Relaxed structures: Ti2RuNi2Al5

In Ti2RuNi2Al5, one Al atom in 20 (13-fold site) was replaced by Si, Ga or Cd. All runs used one cell of 40 atoms, in which the atoms and the lattice relaxed.

Si substituting for Al (13-fold site) in Ti2RuNi2Al5 (P4/mmm), 1 in 20, relaxed in r2SCAN:
{"group": "I4mm", "cell": {"a": 5.805, "c": 32.793}, "sites": [["Al", "2a", 0, 0, 0.001], ["Al", "2a", 0, 0, 0.1192], ["Al", "2a", 0, 0, 0.2044], ["Al", "2a", 0, 0, 0.2944], ["Al", "2a", 0, 0, 0.3813], ["Al", "2a", 0, 0, 0.5003], ["Al", "2a", 0, 0, 0.7057], ["Al", "2a", 0, 0, 0.7943], ["Al", "2a", 0, 0, 0.8812], ["Al", "4b", 0, 0.5, 0.0007], ["Al", "4b", 0, 0.5, 0.1189], ["Al", "4b", 0, 0.5, 0.2051], ["Al", "4b", 0, 0.5, 0.2943], ["Al", "4b", 0, 0.5, 0.3812], ["Ni", "8c", 0.2428, 0.2428, 0.6599], ["Ni", "8c", 0.2499, 0.2499, 0.3386], ["Ru", "8c", 0.2497, 0.2497, 0.2495], ["Si", "2a", 0, 0, 0.6183], ["Ti", "8c", 0.2478, 0.2478, 0.5626], ["Ti", "8c", 0.2496, 0.2496, 0.9392]]}

Si substituting for Al (13-fold site) in Ti2RuNi2Al5 (P4/mmm), 1 in 20, relaxed in PBEsol:
{"group": "I4mm", "cell": {"a": 5.79, "c": 32.616}, "sites": [["Al", "2a", 0, 0, 0.001], ["Al", "2a", 0, 0, 0.1183], ["Al", "2a", 0, 0, 0.2039], ["Al", "2a", 0, 0, 0.2949], ["Al", "2a", 0, 0, 0.3822], ["Al", "2a", 0, 0, 0.5003], ["Al", "2a", 0, 0, 0.7052], ["Al", "2a", 0, 0, 0.7948], ["Al", "2a", 0, 0, 0.8821], ["Al", "4b", 0, 0.5, 0.0008], ["Al", "4b", 0, 0.5, 0.1179], ["Al", "4b", 0, 0.5, 0.2045], ["Al", "4b", 0, 0.5, 0.2948], ["Al", "4b", 0, 0.5, 0.3821], ["Ni", "8c", 0.2427, 0.2427, 0.6593], ["Ni", "8c", 0.25, 0.25, 0.3392], ["Ru", "8c", 0.2496, 0.2496, 0.2495], ["Si", "2a", 0, 0, 0.6172], ["Ti", "8c", 0.2475, 0.2475, 0.5618], ["Ti", "8c", 0.2495, 0.2495, 0.9402]]}

Ga substituting for Al (13-fold site) in Ti2RuNi2Al5 (P4/mmm), 1 in 20, relaxed in r2SCAN:
{"group": "I4mm", "cell": {"a": 5.809, "c": 32.879}, "sites": [["Al", "2a", 0, 0, 0.0003], ["Al", "2a", 0, 0, 0.119], ["Al", "2a", 0, 0, 0.205], ["Al", "2a", 0, 0, 0.2946], ["Al", "2a", 0, 0, 0.3812], ["Al", "2a", 0, 0, 0.5001], ["Al", "2a", 0, 0, 0.7053], ["Al", "2a", 0, 0, 0.7946], ["Al", "2a", 0, 0, 0.8812], ["Al", "4b", 0, 0.5, 0.0002], ["Al", "4b", 0, 0.5, 0.1191], ["Al", "4b", 0, 0.5, 0.2053], ["Al", "4b", 0, 0.5, 0.2946], ["Al", "4b", 0, 0.5, 0.3812], ["Ga", "2a", 0, 0, 0.6172], ["Ni", "8c", 0.2495, 0.2495, 0.6611], ["Ni", "8c", 0.25, 0.25, 0.3387], ["Ru", "8c", 0.2499, 0.2499, 0.2499], ["Ti", "8c", 0.2498, 0.2498, 0.0615], ["Ti", "8c", 0.2499, 0.2499, 0.9389]]}

Ga substituting for Al (13-fold site) in Ti2RuNi2Al5 (P4/mmm), 1 in 20, relaxed in PBEsol:
{"group": "I4mm", "cell": {"a": 5.794, "c": 32.696}, "sites": [["Al", "2a", 0, 0, 0.0003], ["Al", "2a", 0, 0, 0.1181], ["Al", "2a", 0, 0, 0.2045], ["Al", "2a", 0, 0, 0.2951], ["Al", "2a", 0, 0, 0.3821], ["Al", "2a", 0, 0, 0.5001], ["Al", "2a", 0, 0, 0.7048], ["Al", "2a", 0, 0, 0.795], ["Al", "2a", 0, 0, 0.8821], ["Al", "4b", 0, 0.5, 0.0003], ["Al", "4b", 0, 0.5, 0.1182], ["Al", "4b", 0, 0.5, 0.2048], ["Al", "4b", 0, 0.5, 0.2951], ["Al", "4b", 0, 0.5, 0.3821], ["Ga", "2a", 0, 0, 0.6163], ["Ni", "8c", 0.2494, 0.2494, 0.6605], ["Ni", "8c", 0.25, 0.25, 0.3393], ["Ru", "8c", 0.2499, 0.2499, 0.2499], ["Ti", "8c", 0.2498, 0.2498, 0.9398], ["Ti", "8c", 0.2499, 0.2499, 0.0607]]}

Cd substituting for Al (13-fold site) in Ti2RuNi2Al5 (P4/mmm), 1 in 20, relaxed in r2SCAN:
{"group": "I4mm", "cell": {"a": 5.812, "c": 33.153}, "sites": [["Al", "2a", 0, 0, 0.1186], ["Al", "2a", 0, 0, 0.2069], ["Al", "2a", 0, 0, 0.2954], ["Al", "2a", 0, 0, 0.3811], ["Al", "2a", 0, 0, 0.4992], ["Al", "2a", 0, 0, 0.7059], ["Al", "2a", 0, 0, 0.7954], ["Al", "2a", 0, 0, 0.8812], ["Al", "2a", 0, 0, 0.9983], ["Al", "4b", 0, 0.5, 0.1194], ["Al", "4b", 0, 0.5, 0.2062], ["Al", "4b", 0, 0.5, 0.2954], ["Al", "4b", 0, 0.5, 0.3811], ["Al", "4b", 0, 0.5, 0.4988], ["Cd", "2a", 0, 0, 0.6163], ["Ni", "8c", 0.2417, 0.2417, 0.1632], ["Ni", "8c", 0.2499, 0.2499, 0.8391], ["Ru", "8c", 0.2498, 0.2498, 0.751], ["Ti", "8c", 0.2449, 0.2449, 0.0584], ["Ti", "8c", 0.2496, 0.2496, 0.4382]]}

Cd substituting for Al (13-fold site) in Ti2RuNi2Al5 (P4/mmm), 1 in 20, relaxed in PBEsol:
{"group": "I4mm", "cell": {"a": 5.789, "c": 33.06}, "sites": [["Al", "2a", 0, 0, 0.1178], ["Al", "2a", 0, 0, 0.2066], ["Al", "2a", 0, 0, 0.2958], ["Al", "2a", 0, 0, 0.3819], ["Al", "2a", 0, 0, 0.4992], ["Al", "2a", 0, 0, 0.7052], ["Al", "2a", 0, 0, 0.7958], ["Al", "2a", 0, 0, 0.882], ["Al", "2a", 0, 0, 0.9983], ["Al", "4b", 0, 0.5, 0.1186], ["Al", "4b", 0, 0.5, 0.2058], ["Al", "4b", 0, 0.5, 0.2958], ["Al", "4b", 0, 0.5, 0.382], ["Al", "4b", 0, 0.5, 0.4988], ["Cd", "2a", 0, 0, 0.6155], ["Ni", "8c", 0.2418, 0.2418, 0.1628], ["Ni", "8c", 0.25, 0.25, 0.8396], ["Ru", "8c", 0.2496, 0.2496, 0.7511], ["Ti", "8c", 0.245, 0.245, 0.0577], ["Ti", "8c", 0.2495, 0.2495, 0.439]]}
